Relaxed structures: AuSn4

Films of AuSn4 with (110) faces were cut to different thicknesses. Each has the bulk's composition, and bare surfaces. The in-plane lattice was held at the bulk's, and all atoms relaxed.

AuSn4 (I41/a), relaxed in LDA (SIESTA):
{"group": "I4_1/a", "origin": 2, "cell": {"a": 6.197, "c": 12.976}, "sites": [["Au", "4b", 0, 0.25, 0.625], ["Sn", "16f", 0.1747, 0.0238, 0.2117]]}

The (110) surface of AuSn4 (I41/a), 4.4 Å film, relaxed in r2SCAN (VASP):
10
Lattice="7.9001 0.073 0 -2.8706 7.3605 0 0 0 16.0788" pbc="T T F"
Sn 2.636 0.921 6.696
Sn 2.362 6.388 6.662
Au 2.376 3.61 6.981
Sn 5.034 4.545 7.254
Sn -0.323 3.115 7.447
Sn 6.788 0.638 8.632
Sn -1.44 6.568 8.825
Au 4.088 0.143 9.098
Sn 3.829 2.832 9.383
Sn 1.232 4.726 9.417

The (110) surface of AuSn4 (I41/a), 4.4 Å film, relaxed in PBEsol (Quantum ESPRESSO):
10
Lattice="7.8569 0.0025 0 -2.9199 7.2941 0 0 0 16.0788" pbc="T T F"
Sn 1.827 6.209 6.503
Sn 4.837 4.774 6.856
Sn 2.292 0.814 6.957
Au 2.201 3.528 7.082
Sn -0.546 3.344 7.843
Sn 6.943 0.306 8.236
Au 4.196 0.121 8.997
Sn 4.105 2.835 9.122
Sn -1.36 6.17 9.223
Sn 1.65 4.735 9.576

The (110) surface of AuSn4 (I41/a), 6.6 Å film, relaxed in r2SCAN (VASP):
15
Lattice="7.9001 0.073 0 -2.8706 7.3605 0 0 0 18.2805" pbc="T T F"
Sn 1.76 6.273 6.495
Sn 4.7 4.808 6.647
Sn 2.354 0.941 7.097
Au 2.143 3.721 7.534
Sn -0.592 3.163 7.647
Sn 6.838 0.295 7.946
Sn -1.465 6.036 9.067
Au 1.255 7.278 9.14
Sn 4.267 2.904 9.214
Sn 1.914 4.62 10.335
Sn -0.642 3.089 10.633
Au 7.758 0.417 10.746
Sn 2.517 1.181 11.183
Sn 4.829 4.999 11.634
Sn 2.375 7.183 11.786

The (110) surface of AuSn4 (I41/a), 6.6 Å film, relaxed in PBEsol (Quantum ESPRESSO):
15
Lattice="7.8569 0.0025 0 -2.9199 7.2941 0 0 0 18.2805" pbc="T T F"
Sn 1.652 6.088 6.624
Sn 4.805 5.08 6.677
Sn 2.17 0.714 6.954
Au 2.198 3.497 7.416
Sn -0.572 3.195 7.596
Sn 6.74 0.315 8.244
Sn 4.317 2.812 9.026
Au 1.032 7.279 9.14
Sn -1.456 5.889 9.254
Sn 1.763 4.568 10.036
Sn -0.71 2.991 10.684
Au 0.039 0.307 10.865
Sn 2.613 1.368 11.326
Sn 4.477 4.595 11.604
Sn 2.368 7.147 11.656

The (110) surface of AuSn4 (I41/a), 6.6 Å film, relaxed in LDA (SIESTA):
15
Lattice="7.8287 -0.0054 0 -2.9168 7.265 0 0 0 18.2805" pbc="T T F"
Sn 1.625 6.182 6.505
Sn 4.714 4.858 6.655
Sn 2.259 0.891 7.104
Au 2.187 3.682 7.531
Sn -0.56 3.184 7.633
Sn 6.77 0.262 8.047
Sn 4.296 2.784 9.118
Au 1.153 7.157 9.14
Sn -1.447 5.872 9.163
Sn 1.814 4.513 10.233
Sn -0.708 2.966 10.648
Au 7.68 0.224 10.75
Sn 2.469 1.201 11.177
Sn 4.612 4.707 11.626
Sn 2.234 7.082 11.776

The (110) surface of AuSn4 (I41/a), 8.8 Å film, relaxed in r2SCAN (VASP):
20
Lattice="7.9001 0.073 0 -2.8706 7.3605 0 0 0 20.4822" pbc="T T F"
Sn 4.99 4.697 6.719
Sn 2.449 0.844 7.014
Sn 2.06 6.413 7.016
Sn -0.298 3.173 7.33
Au 2.406 3.662 7.41
Sn 7.357 0.385 8.09
Sn 4.391 2.61 9.066
Sn -1.362 5.805 9.104
Au 1.012 7.252 9.522
Sn 1.823 4.639 10.057
Sn -0.743 2.758 10.425
Au 0.067 0.145 10.96
Sn 2.441 1.592 11.378
Sn 4.588 4.86 11.417
Sn 1.623 7.085 12.392
Au -1.327 3.735 13.073
Sn 1.378 4.224 13.152
Sn 6.919 1.057 13.466
Sn -1.37 6.553 13.468
Sn 3.989 2.773 13.763

The (110) surface of AuSn4 (I41/a), 8.8 Å film, relaxed in PBEsol (Quantum ESPRESSO):
20
Lattice="7.8569 0.0025 0 -2.9199 7.2941 0 0 0 20.4822" pbc="T T F"
Sn 4.895 4.796 6.771
Sn 1.884 6.197 6.833
Sn 2.366 0.721 7.123
Au 2.382 3.488 7.339
Sn -0.368 3.166 7.469
Sn 7.038 0.275 8.257
Sn 4.48 2.697 9.013
Sn -1.376 5.87 9.252
Au 1.195 7.25 9.434
Sn 1.723 4.537 9.89
Sn -0.714 2.758 10.593
Au 7.67 0.048 11.048
Sn 2.384 1.425 11.23
Sn 4.386 4.601 11.469
Sn 1.827 7.023 12.225
Sn 1.377 4.129 13.013
Au -1.374 3.808 13.143
Sn -1.357 6.574 13.359
Sn 6.981 1.101 13.649
Sn 3.97 2.502 13.711

The (110) surface of AuSn4 (I41/a), 8.8 Å film, relaxed in LDA (SIESTA):
20
Lattice="7.8287 -0.0054 0 -2.9168 7.265 0 0 0 20.4822" pbc="T T F"
Sn 4.911 4.764 6.795
Sn 1.874 6.18 6.831
Sn 2.435 0.734 7.193
Au 2.378 3.496 7.365
Sn -0.365 3.148 7.491
Sn 7.048 0.24 8.202
Sn 4.489 2.73 9.032
Sn -1.327 5.898 9.296
Au 4.269 0.002 9.477
Sn 1.704 4.536 9.896
Sn -0.707 2.726 10.586
Au 4.557 7.255 11.005
Sn 2.324 1.364 11.186
Sn 4.337 4.527 11.45
Sn 1.778 7.017 12.28
Sn 1.363 4.115 12.991
Au -1.38 3.766 13.117
Sn -1.437 6.528 13.29
Sn 6.952 1.077 13.651
Sn 3.915 2.493 13.687
